Relaxed structures: SnHgSe2

In SnHgSe2, every Sn atom was replaced by Ge, Cd or Pb. Each began in the structure of SnHgSe2, and the atoms and the lattice relaxed within its symmetry.

SnHgSe2 (R3m), relaxed in r2SCAN+rVV10 (our DFT code):
{"group": "R3m", "cell": {"a": 4.159, "c": 23.911}, "sites": [["Hg", "3a", 0, 0, 0.0066], ["Se", "3a", 0, 0, 0.1659], ["Se", "3a", 0, 0, 0.381], ["Sn", "3a", 0, 0, 0.8889]]}

SnHgSe2 (R3m), relaxed in LDA (CP2K):
{"group": "R3m", "cell": {"a": 4.091, "c": 23.156}, "sites": [["Hg", "3a", 0, 0, 0.0064], ["Se", "3a", 0, 0, 0.1624], ["Se", "3a", 0, 0, 0.3855], ["Sn", "3a", 0, 0, 0.888]]}

GeHgSe2 (R3m), relaxed in rVV10 (our DFT code):
{"group": "R3m", "cell": {"a": 4.12, "c": 23.298}, "sites": [["Ge", "3a", 0, 0, 0.1132], ["Hg", "3a", 0, 0, 0.998], ["Se", "3a", 0, 0, 0.6146], ["Se", "3a", 0, 0, 0.832]]}

GeHgSe2 (R3m), relaxed in LDA (CP2K):
{"group": "R3m", "cell": {"a": 3.897, "c": 22.39}, "sites": [["Ge", "3a", 0, 0, 0.1137], ["Hg", "3a", 0, 0, 0.0007], ["Se", "3a", 0, 0, 0.608], ["Se", "3a", 0, 0, 0.8354]]}

CdHgSe2 (R3m), unstable to distortion according to a learned potential, relaxed in r2SCAN+rVV10 (our DFT code):
{"group": "R3m", "cell": {"a": 4.401, "c": 21.236}, "sites": [["Cd", "3a", 0, 0, 0.1327], ["Hg", "3a", 0, 0, 0.9773], ["Se", "3a", 0, 0, 0.6263], ["Se", "3a", 0, 0, 0.8214]]}

CdHgSe2 (R3m), unstable to distortion according to a learned potential, relaxed in rVV10 (our DFT code):
{"group": "R3m", "cell": {"a": 4.472, "c": 21.381}, "sites": [["Cd", "3a", 0, 0, 0.1301], ["Hg", "3a", 0, 0, 0.9813], ["Se", "3a", 0, 0, 0.623], ["Se", "3a", 0, 0, 0.8233]]}

CdHgSe2 (R3m), unstable to distortion according to a learned potential, relaxed in LDA (CP2K):
{"group": "R3m", "cell": {"a": 4.363, "c": 20.145}, "sites": [["Cd", "3a", 0, 0, 0.8719], ["Hg", "3a", 0, 0, 0.0205], ["Se", "3a", 0, 0, 0.1741], ["Se", "3a", 0, 0, 0.3758]]}

PbHgSe2 (R3m), relaxed in rVV10 (our DFT code):
{"group": "R3m", "cell": {"a": 4.416, "c": 24.039}, "sites": [["Hg", "3a", 0, 0, 0.0165], ["Pb", "3a", 0, 0, 0.8864], ["Se", "3a", 0, 0, 0.1625], ["Se", "3a", 0, 0, 0.3769]]}

GeHgSe2 (R3m), held on the lattice of SnHgSe2, relaxed in r2SCAN+rVV10 (our DFT code):
{"group": "R3m", "cell": {"a": 4.16, "c": 23.914}, "sites": [["Ge", "3a", 0, 0, 0.1101], ["Hg", "3a", 0, 0, 0.9981], ["Se", "3a", 0, 0, 0.625], ["Se", "3a", 0, 0, 0.8245]]}

GeHgSe2 (R3m), held on the lattice of SnHgSe2, relaxed in rVV10 (our DFT code):
{"group": "R3m", "cell": {"a": 4.277, "c": 24.037}, "sites": [["Ge", "3a", 0, 0, 0.1121], ["Hg", "3a", 0, 0, 0.9957], ["Se", "3a", 0, 0, 0.6235], ["Se", "3a", 0, 0, 0.8265]]}

GeHgSe2 (R3m), held on the lattice of SnHgSe2, relaxed in LDA (CP2K):
{"group": "R3m", "cell": {"a": 4.093, "c": 23.161}, "sites": [["Ge", "3a", 0, 0, 0.8889], ["Hg", "3a", 0, 0, 0.0021], ["Se", "3a", 0, 0, 0.1722], ["Se", "3a", 0, 0, 0.3792]]}
